Relaxed structures: CuIn2Sn2

In CuIn2Sn2, every Cu atom was replaced by Ag or Au. Each began in the structure of CuIn2Sn2, and the atoms and the lattice relaxed within its symmetry.

AuIn2Sn2 (I4/mmm), held on the lattice of CuIn2Sn2, relaxed in PBEsol (VASP):
{"group": "I4/mmm", "cell": {"a": 3.149, "c": 23.002}, "sites": [["Au", "2b", 0, 0, 0.5], ["In", "4e", 0, 0, 0.3028], ["Sn", "4e", 0, 0, 0.0862]]}
